Crystal record: AlLaZnIn2 (I4mm)

This crystal was built from MgLaZnIn2 (I4mm) by replacing Mg by Al.

How was it computed?
r2SCAN: meta-GGA DFT, gave the structure
HSE06: hybrid DFT, relaxed for itself

Computing times, on virtual CPUs of a shared AMD EPYC server
Method | k-points | One run
r2SCAN | 9×9×9 | 72 s on 1 CPU
HSE06 | 7×7×7 | 70 s on 4 CPUs
One run is the wall time to compute the 5-atom cell from scratch, at fixed geometry with those k-points, plus any analysis of its bands, orbitals and charges, which differs between methods.

The plasma energy is the unscreened one, from the bands' slopes on the Fermi surface, which was sampled on a fine grid of its own, and not on the k-mesh. It is not the plasmon's energy, which is shifted by transitions between bands. Among metals that have been measured, Drude fits to optical data mostly come within 10% of such values for simple and noble metals. They are up to about 40% lower for transition metals and their compounds, and lower still for strongly correlated ones. The mean over directions is a root mean square, and can be far from the value in any one direction: here the values in the basal plane and along c differ by a factor of up to 1.7. The resistivity is only the part that phonons cause in a perfect, ordered crystal, by the Boltzmann equation with harmonic phonons and no thermal expansion. In tests, half of 74 compounds measured 1.1 to 2 times r2SCAN's value, or 1.2 to 2.1 times PBEsol's, in part from their defects. A quarter measured more, carbides often several times as much, and a few about a third less than was computed. The mean over directions is the inverse of the mean conductivity, and is near a polycrystal's value. HSE06 tends to make a metal's bands too wide and its moments too large, so a GGA is often nearer to measurement.

What does the calculation predict?
Property | r2SCAN | HSE06
Formation energy (eV/atom) | −0.467 | −0.453
Volume per atom (Å³) | 23.29 | 23.37
Resistivity from phonons at 300 K (mean over directions), in μΩ cm | 20.4 | n/a
Drude plasma energy (mean over directions), in eV | 3.52 | n/a

It has no band gap in r2SCAN. It has none in HSE06 either.

What is known of its stability?
At 0 K, r2SCAN finds no imaginary vibration in a supercell of 135 atoms.

Where are the atoms?
data_AlLaZnIn2
_symmetry_space_group_name_H-M 'I4mm'
_symmetry_Int_Tables_number 107
_cell_length_a 4.552
_cell_length_b 4.552
_cell_length_c 11.241
_cell_angle_alpha 90
_cell_angle_beta 90
_cell_angle_gamma 90
loop_
_atom_site_label
_atom_site_fract_x
_atom_site_fract_y
_atom_site_fract_z
Al1 0 0 0.6143
Zn1 0 0 0.3987
In1 0 0.5 0.2613
La1 0 0 0.0079